Sr3AgVO6 (R-3c)

The starting structure is that of Sr3CuIrO6 (C2/c), with Ir replaced by V, and Cu replaced by Ag.

Method
VASP relaxed the atoms and the lattice in PBE+U, with PBE PAW potentials (O, V_pv, Sr_sv, Ag), a 520 eV cutoff, Gaussian smearing of 0.05 eV, U = 3.25 eV on V d and 3×3×3 k-points along the computed cell's own vectors. r2SCAN was run once at that geometry, with no U, from the same starting spins. The spins are collinear and spin–orbit coupling is left out, so no moment has an orbital part. An atom's moment is the part within a sphere round it, so the atoms' moments needn't add up to the cell's.

Computing times, on virtual CPUs of a shared server
Method | k-points | Work | Runs | Total CPU time
PBE+U (VASP) | 3×3×3 | 1 cell of 22 atoms, relaxed | 3 | 23 min
r2SCAN (VASP) | 3×3×3 | 1 cell of 22 atoms, fixed geometry | 1 | 20 min
A total includes any relaxation, mostly from another method's geometry, and further runs for band edges, spin states, other properties or references, whose cells and meshes can differ.

The PBE+U formation energy is against the pure elements, each relaxed by the same method but with no U on V. It includes the fitted corrections of Wang et al. (2021) that the Materials Project uses: −0.687 eV for each O and −1.700 eV for each V. In a test on known compounds, such values lay typically 0.05 eV per atom from measured enthalpies, and over 0.18 in one case of ten. It doesn't show whether the crystal is stable against other compounds.

Results
Property | Method and value
Net spin moment of the 22-atom cell | PBE+U gives 0.00 μB, r2SCAN gives 0.02 μB
Formation energy | PBE+U gives −2.593 eV/atom
Volume | PBE+U gives 14.38 Å³ per atom

In PBE+U the state given has no atom with a moment of 0.1 μB or more, and a gap at the computed k-points. Its spins started with sizes of 3 μB on V. The crystal was first relaxed from a start with parallel spins, and one other pattern of signs was then tried at that geometry. That ended with much the same moments as the first. An order that wasn't tried may lie lower. The relaxation kept the symmetry of the atoms and their starting spins. Any distortions of under 0.02 Å were then averaged out. The crystal started in the space group C2/c and ended in R-3c.

Structure
The crystal is trigonal, R-3c (No. 167, hexagonal axes), with a = 9.613 Å, c = 11.860 Å. These and the sites are of the conventional cell, and the computed one has 22 atoms.

Element | Site | Position | Spin moment in PBE+U (μB) | Spin moment in r2SCAN (μB)
O | 36f | 0.1757, 0.1538, 0.0930 | 0.00 | 0.00
V | 6b | 0, 0, 0 | 0.00 | 0.00
Sr | 18e | 0, 0.6448, 1/4 | 0.00 | 0.00
Ag | 6a | 0, 0, 1/4 | 0.00 | 0.00